Relaxed structures: Mg3Zn5S7Se

Biaxial strain was applied to Mg3Zn5S7Se in the (11-20) plane. Positive strain is tensile. Indices refer to the conventional cell of the ordered crystal (P3m1). The atoms and the rest of the lattice relaxed, so that the only stress is the imposed one.

Mg3Zn5S7Se (P3m1), -2% biaxial strain in the (11-20) plane, relaxed in PBEsol (VASP):
{"group": "Cm", "cell": {"a": 6.596, "b": 3.964, "c": 24.972, "beta": 90.0}, "sites": [["Mg", "2a", 0.1706, 0.5, 0.1255], ["Mg", "2a", 0.3381, 0, 0.7449], ["Mg", "2a", 0.3389, 0, 0.2554], ["S", "2a", 0.1782, 0.5, 0.7123], ["S", "2a", 0.1789, 0.5, 0.2222], ["S", "2a", 0.3306, 0, 0.0926], ["S", "2a", 0.3328, 0, 0.5924], ["S", "2a", 0.3344, 0, 0.842], ["S", "2a", 0.3351, 0, 0.3524], ["S", "2a", 0.4896, 0.5, 0.4728], ["Se", "2a", 0.4872, 0.5, 0.9666], ["Zn", "2a", 0.1711, 0.5, 0.6201], ["Zn", "2a", 0.3265, 0, 0.0007], ["Zn", "2a", 0.328, 0, 0.5001], ["Zn", "2a", 0.4963, 0.5, 0.8696], ["Zn", "2a", 0.497, 0.5, 0.3804]]}

Mg3Zn5S7Se (P3m1), -1% biaxial strain in the (11-20) plane, relaxed in PBEsol (VASP):
{"group": "Cm", "cell": {"a": 6.663, "b": 3.923, "c": 25.226, "beta": 90.0}, "sites": [["Mg", "2a", 0.1689, 0.5, 0.1257], ["Mg", "2a", 0.3357, 0, 0.2557], ["Mg", "2a", 0.3358, 0, 0.7452], ["S", "2a", 0.1722, 0.5, 0.2219], ["S", "2a", 0.1723, 0.5, 0.7119], ["S", "2a", 0.3324, 0, 0.0921], ["S", "2a", 0.3333, 0, 0.5922], ["S", "2a", 0.3338, 0, 0.3523], ["S", "2a", 0.3343, 0, 0.8418], ["S", "2a", 0.4945, 0.5, 0.4727], ["Se", "2a", 0.494, 0.5, 0.9664], ["Zn", "2a", 0.1691, 0.5, 0.6203], ["Zn", "2a", 0.3301, 0, 0.5004], ["Zn", "2a", 0.3302, 0, 0.0008], ["Zn", "2a", 0.4982, 0.5, 0.3808], ["Zn", "2a", 0.4987, 0.5, 0.87]]}

Mg3Zn5S7Se (P3m1), +1% biaxial strain in the (11-20) plane, relaxed in PBEsol (VASP):
{"group": "Cm", "cell": {"a": 6.797, "b": 3.851, "c": 25.736, "beta": 90.0}, "sites": [["Mg", "2a", 0.1682, 0.5, 0.2544], ["Mg", "2a", 0.1683, 0.5, 0.7438], ["Mg", "2a", 0.3352, 0, 0.8742], ["S", "2a", 0.1658, 0.5, 0.9087], ["S", "2a", 0.1661, 0.5, 0.4083], ["S", "2a", 0.1674, 0.5, 0.6479], ["S", "2a", 0.1676, 0.5, 0.1585], ["S", "2a", 0.3377, 0, 0.2887], ["S", "2a", 0.3377, 0, 0.7787], ["S", "2a", 0.4956, 0.5, 0.5277], ["Se", "2a", 0.4954, 0.5, 0.034], ["Zn", "2a", 0.1644, 0.5, 0.4991], ["Zn", "2a", 0.1646, 0.5, 0.999], ["Zn", "2a", 0.3349, 0, 0.3793], ["Zn", "2a", 0.4988, 0.5, 0.6185], ["Zn", "2a", 0.4989, 0.5, 0.1293]]}

Mg3Zn5S7Se (P3m1), +2% biaxial strain in the (11-20) plane, relaxed in PBEsol (VASP):
{"group": "Cm", "cell": {"a": 6.865, "b": 3.82, "c": 25.991, "beta": 90.0}, "sites": [["Mg", "2a", 0.1694, 0.5, 0.2543], ["Mg", "2a", 0.1695, 0.5, 0.7436], ["Mg", "2a", 0.3371, 0, 0.8742], ["S", "2a", 0.1652, 0.5, 0.909], ["S", "2a", 0.1655, 0.5, 0.4085], ["S", "2a", 0.1678, 0.5, 0.648], ["S", "2a", 0.1681, 0.5, 0.1587], ["S", "2a", 0.3413, 0, 0.289], ["S", "2a", 0.3414, 0, 0.7789], ["S", "2a", 0.4922, 0.5, 0.5278], ["Se", "2a", 0.4918, 0.5, 0.0341], ["Zn", "2a", 0.1629, 0.5, 0.4988], ["Zn", "2a", 0.1634, 0.5, 0.9989], ["Zn", "2a", 0.336, 0, 0.3791], ["Zn", "2a", 0.4974, 0.5, 0.6182], ["Zn", "2a", 0.4977, 0.5, 0.129]]}

Mg3Zn5S7Se (P3m1), +2% biaxial strain in the (11-20) plane, other dimensions held, relaxed in PBEsol (VASP):
{"group": "Cm", "cell": {"a": 6.865, "b": 3.886, "c": 25.991, "beta": 90.0}, "sites": [["Mg", "2a", 0.1679, 0.5, 0.2546], ["Mg", "2a", 0.1681, 0.5, 0.7439], ["Mg", "2a", 0.3355, 0, 0.8744], ["S", "2a", 0.1658, 0.5, 0.4083], ["S", "2a", 0.166, 0.5, 0.9088], ["S", "2a", 0.1674, 0.5, 0.6479], ["S", "2a", 0.1674, 0.5, 0.1585], ["S", "2a", 0.3374, 0, 0.2887], ["S", "2a", 0.3376, 0, 0.7787], ["S", "2a", 0.4959, 0.5, 0.5276], ["Se", "2a", 0.4958, 0.5, 0.0338], ["Zn", "2a", 0.1646, 0.5, 0.499], ["Zn", "2a", 0.1651, 0.5, 0.999], ["Zn", "2a", 0.3344, 0, 0.3792], ["Zn", "2a", 0.4989, 0.5, 0.6183], ["Zn", "2a", 0.499, 0.5, 0.1292]]}
